Relaxed structures: SnGe2SiO8

Biaxial strain was applied to SnGe2SiO8 in the (001) plane. Positive strain is tensile. Indices refer to the conventional cell of the ordered crystal (Pmmm). The atoms and the rest of the lattice relaxed, so that the only stress is the imposed one.

SnGe2SiO8 (Pmmm), relaxed in PBE (VASP):
{"group": "Pmmm", "cell": {"a": 2.944, "b": 6.368, "c": 6.431}, "sites": [["Ge", "1f", 0.5, 0.5, 0], ["Ge", "1g", 0, 0.5, 0.5], ["O", "2o", 0.5, 0.2103, 0], ["O", "2p", 0.5, 0.2989, 0.5], ["O", "2q", 0, 0, 0.3255], ["O", "2r", 0, 0.5, 0.1946], ["Si", "1d", 0.5, 0, 0.5], ["Sn", "1a", 0, 0, 0]]}

SnGe2SiO8 (Pmmm), -1.5% biaxial strain in the (001) plane, relaxed in PBE (VASP):
{"group": "Pmmm", "cell": {"a": 2.899, "b": 6.272, "c": 6.454}, "sites": [["Ge", "1f", 0.5, 0.5, 0], ["Ge", "1g", 0, 0.5, 0.5], ["O", "2o", 0.5, 0.211, 0], ["O", "2p", 0.5, 0.2983, 0.5], ["O", "2q", 0, 0, 0.3252], ["O", "2r", 0, 0.5, 0.1952], ["Si", "1d", 0.5, 0, 0.5], ["Sn", "1a", 0, 0, 0]]}

SnGe2SiO8 (Pmmm), -0.75% biaxial strain in the (001) plane, relaxed in PBE (VASP):
{"group": "Pmmm", "cell": {"a": 2.922, "b": 6.32, "c": 6.442}, "sites": [["Ge", "1f", 0.5, 0.5, 0], ["Ge", "1g", 0, 0.5, 0.5], ["O", "2o", 0.5, 0.2107, 0], ["O", "2p", 0.5, 0.2986, 0.5], ["O", "2q", 0, 0, 0.3253], ["O", "2r", 0, 0.5, 0.1949], ["Si", "1d", 0.5, 0, 0.5], ["Sn", "1a", 0, 0, 0]]}

SnGe2SiO8 (Pmmm), +0.75% biaxial strain in the (001) plane, relaxed in PBE (VASP):
{"group": "Pmmm", "cell": {"a": 2.966, "b": 6.415, "c": 6.419}, "sites": [["Ge", "1f", 0.5, 0.5, 0], ["Ge", "1g", 0, 0.5, 0.5], ["O", "2o", 0.5, 0.21, 0], ["O", "2p", 0.5, 0.2992, 0.5], ["O", "2q", 0, 0, 0.3256], ["O", "2r", 0, 0.5, 0.1943], ["Si", "1d", 0.5, 0, 0.5], ["Sn", "1a", 0, 0, 0]]}

SnGe2SiO8 (Pmmm), +1.5% biaxial strain in the (001) plane, relaxed in PBE (VASP):
{"group": "Pmmm", "cell": {"a": 2.988, "b": 6.409, "c": 6.463}, "sites": [["Ge", "1d", 0.5, 0, 0.5], ["Ge", "1g", 0, 0.5, 0.5], ["O", "2m", 0, 0.3256, 0], ["O", "2n", 0, 0.194, 0.5], ["O", "2s", 0.5, 0, 0.2096], ["O", "2t", 0.5, 0.5, 0.2994], ["Si", "1f", 0.5, 0.5, 0], ["Sn", "1a", 0, 0, 0]]}

SnGe2SiO8 (Pmmm), +1.5% biaxial strain in the (001) plane, other dimensions held, relaxed in PBE (VASP):
{"group": "Pmmm", "cell": {"a": 2.988, "b": 6.431, "c": 6.463}, "sites": [["Ge", "1d", 0.5, 0, 0.5], ["Ge", "1g", 0, 0.5, 0.5], ["O", "2m", 0, 0.3258, 0], ["O", "2n", 0, 0.1938, 0.5], ["O", "2s", 0.5, 0, 0.2094], ["O", "2t", 0.5, 0.5, 0.2996], ["Si", "1f", 0.5, 0.5, 0], ["Sn", "1a", 0, 0, 0]]}
